Crystal record: V4ZrS10 (P-3m1)

This crystal was modelled from Hf4ZrS10 (P-3m1; itself made from HfS2 by substitution) by replacing Hf by V.

Method
The geometry is from rev-vdW-DF2 (VASP, 500 eV cutoff) under symmetry constraints. Single-point runs followed with the hybrid HSE06 (VASP) and TASK (VASP).

Computing times, on virtual CPUs of a shared Intel Xeon server
Method | k-points | One run
rev-vdW-DF2 (VASP) | 11×11×1 | not given
TASK (VASP) | 11×11×1 | not given
HSE06 (VASP) | 10×10×1 | not given
PBEsol+DMFT (w2dynamics) | 12×12×1 | 13 min on 8 CPUs
One run is the wall time to compute the 15-atom cell from scratch, at fixed geometry with those k-points, plus any analysis of its bands, orbitals and charges, which differs between methods. HSE06 (VASP) takes its exact exchange from every second k-point along each axis. DMFT's k-points and times are for primitive cells, which can have fewer atoms, and one run covers its bands and all the iterations of its loop.

The formation energy's elemental references include the S8 molecule. HSE06 tends to make a metal's bands too wide and its moments too large, so a GGA is often nearer to measurement. TASK is a meta-GGA for band gaps, whose exchange depends strongly on the kinetic energy density, with LDA correlation. The density of states is a broadened average over interpolated bands, and can be 20% or more from the value at the Fermi level itself. Bulk V4ZrS10 was computed with parallel spins. At its relaxed geometry under rev-vdW-DF2, one antiparallel start ends within 15 meV per magnetic atom, so the true order is left open.

Structure
The crystal is trigonal (P-3m1). Its primitive cell in extended XYZ format, in Å:
15
Lattice="3.2938 0 0 -1.6469 2.8525 0 0 0 28.3854" pbc="T T T"
S 1.647 0.951 21.164
S 0 1.902 18.407
S 1.647 0.951 26.752
S 0 1.902 24.001
S 1.647 0.951 4.385
S 0 1.902 1.633
S 1.647 0.951 9.978
S 0 1.902 7.222
S 1.647 0.951 15.57
S 0 1.902 12.815
Zr 0 0 0
V 0 0 16.989
V 0 0 22.582
V 0 0 5.803
V 0 0 11.397

Properties
Property | rev-vdW-DF2 | HSE06 | TASK
Formation energy (eV/atom) | −1.100 | n/a | n/a
Spin moment per atom (μB) | 0.18 | 0.27 | 0.27
Volume per atom (Å³) | 17.78 | n/a | n/a
Density of states within 0.4 eV of E_F (states/eV per atom) | 0.60 | 0.07 | 0.39

It has no band gap in rev-vdW-DF2, and the states at the Fermi level are mainly V d and S p. It has none in HSE06 either. Dynamical mean-field theory (PBEsol+DMFT in w2dynamics; U = 4.9 eV and J = 0.64 eV on V d; a static U of 3 eV on S p) describes the paramagnet at 600 K. Such results depend on U and J, and some true Mott insulators stay metals. The paramagnet is a Fermi liquid. It has a mass enhancement of 1.5 and no large unscreened d moment.